Relaxed structures: LaTa2Ge2

In LaTa2Ge2, every Ge atom was replaced by Si or Sn. Each began in the structure of LaTa2Ge2, and the atoms and the lattice relaxed within its symmetry.

LaTa2Ge2 (I4/mmm), relaxed in rMS-RPBEl (VASP):
{"group": "I4/mmm", "cell": {"a": 4.093, "c": 12.214}, "sites": [["Ge", "4e", 0, 0, 0.3922], ["La", "2a", 0, 0, 0], ["Ta", "4d", 0, 0.5, 0.25]]}

LaTa2Si2 (I4/mmm), relaxed in PBEsol (Quantum ESPRESSO):
{"group": "I4/mmm", "cell": {"a": 4.059, "c": 11.8}, "sites": [["La", "2a", 0, 0, 0], ["Si", "4e", 0, 0, 0.394], ["Ta", "4d", 0, 0.5, 0.25]]}

LaTa2Si2 (I4/mmm), relaxed in rMS-RPBEl (VASP):
{"group": "I4/mmm", "cell": {"a": 4.087, "c": 11.852}, "sites": [["La", "2a", 0, 0, 0], ["Si", "4e", 0, 0, 0.3937], ["Ta", "4d", 0, 0.5, 0.25]]}

LaTa2Sn2 (I4/mmm), relaxed in PBEsol (Quantum ESPRESSO):
{"group": "I4/mmm", "cell": {"a": 4.194, "c": 13.242}, "sites": [["La", "2a", 0, 0, 0], ["Sn", "4e", 0, 0, 0.3925], ["Ta", "4d", 0, 0.5, 0.25]]}

LaTa2Sn2 (I4/mmm), relaxed in rMS-RPBEl (VASP):
{"group": "I4/mmm", "cell": {"a": 4.22, "c": 13.321}, "sites": [["La", "2a", 0, 0, 0], ["Sn", "4e", 0, 0, 0.3921], ["Ta", "4d", 0, 0.5, 0.25]]}

LaTa2Sn2 (I4/mmm), held on the lattice of LaTa2Ge2, relaxed in r2SCAN (VASP):
{"group": "I4/mmm", "cell": {"a": 4.115, "c": 12.221}, "sites": [["La", "2a", 0, 0, 0], ["Sn", "4e", 0, 0, 0.3938], ["Ta", "4d", 0, 0.5, 0.25]]}

LaTa2Sn2 (I4/mmm), held on the lattice of LaTa2Ge2, relaxed in PBEsol (Quantum ESPRESSO):
{"group": "I4/mmm", "cell": {"a": 4.073, "c": 12.137}, "sites": [["La", "2a", 0, 0, 0], ["Sn", "4e", 0, 0, 0.3943], ["Ta", "4d", 0, 0.5, 0.25]]}

LaTa2Sn2 (I4/mmm), held on the lattice of LaTa2Ge2, relaxed in rMS-RPBEl (VASP):
{"group": "I4/mmm", "cell": {"a": 4.093, "c": 12.213}, "sites": [["La", "2a", 0, 0, 0], ["Sn", "4e", 0, 0, 0.394], ["Ta", "4d", 0, 0.5, 0.25]]}
